Relaxed structures: Ga3PAs2

In Ga3PAs2, one P atom in 6 was replaced by N or Ge. All runs used one cell of 36 atoms, in which the atoms and the lattice relaxed.

N substituting for P in Ga3PAs2 (Cm), 1 in 6, relaxed in PBE:
36
Lattice="-5.952 5.7226 3.2389 -5.9519 -5.7225 -3.2389 0.0001 -9.1503 6.478" pbc="T T T"
Ga -5.949 -10.251 0.033
Ga -7.872 -6.891 -0.046
Ga -9.917 -3.424 -0.005
Ga -5.948 -3.423 -0.021
Ga -1.985 -3.366 0.014
Ga -3.991 -0.017 0.032
Ga -3.958 -6.923 0.054
P -5.947 -8.002 0.835
As -7.929 -4.587 0.807
As -3.956 -4.585 0.803
P -5.945 -1.166 0.791
As -9.935 -1.099 0.774
P -1.97 -1.103 0.756
Ga -3.975 -11.442 3.249
Ga -6.026 -8.002 3.246
Ga -3.953 -4.639 3.236
Ga -6.005 -1.215 3.195
Ga -7.935 -11.382 3.27
Ga -7.949 -4.577 3.254
As -5.969 -12.635 3.985
As -3.917 -9.134 4.047
As -9.958 -5.793 4.05
As -5.965 1.131 4.05
P -8.011 -9.144 4.058
As -1.93 -5.795 4.058
As -5.965 -5.684 4.137
P -7.917 -2.344 4.101
As -3.977 -2.337 4.093
Ga -7.856 -9.145 6.441
Ga -7.641 -2.448 6.547
Ga -5.953 -5.375 6.616
Ga -4.216 -2.469 6.612
As -7.88 -6.791 7.287
As -4.013 -6.789 7.282
N -5.95 -3.429 7.292
Ga -6.001 -3.449 9.39

Ge substituting for P in Ga3PAs2 (Cm), 1 in 6, relaxed in PBE:
36
Lattice="-6.0137 5.8033 3.2613 -6.0144 -5.8036 -3.2621 0.0002 -9.3083 6.5742" pbc="T T T"
Ga -6.012 -10.41 0.05
Ga -7.964 -7.005 -0.017
Ga -6.012 -3.421 0.041
Ga -2.006 -3.441 0.025
Ga -3.994 -0.075 0.042
Ga -0.07 -0.04 -0.009
Ga -4.011 -7.025 0.052
P -6.008 -8.141 0.834
As -7.999 -4.659 0.835
As -4.014 -4.656 0.83
As -10.033 -1.176 0.83
P -6.009 -1.16 0.831
P -2.01 -1.187 0.844
Ga -6.072 -1.185 3.248
Ga -8.022 -11.577 3.324
Ga -9.999 -8.174 3.342
Ga -6.067 -8.182 3.252
Ga -8.009 -4.575 3.316
Ga -4.023 -4.637 3.3
Ga -4.009 2.302 3.266
As -6.03 -12.799 4.146
P -8.008 -9.307 4.116
As -4.01 -9.298 4.114
As -10.003 -5.801 4.102
As -6.03 -5.842 4.098
As -2.01 -5.804 4.107
P -8.031 -2.309 4.091
As -4.007 -2.306 4.105
As -6.028 1.15 4.096
Ga -7.974 -9.358 6.536
Ga -7.972 -2.34 6.504
Ga -10.022 -5.835 6.569
Ga -6.011 -5.807 6.584
As -8.011 -7.025 7.382
As -4.001 -7.022 7.376
Ge -6.008 -3.504 7.379
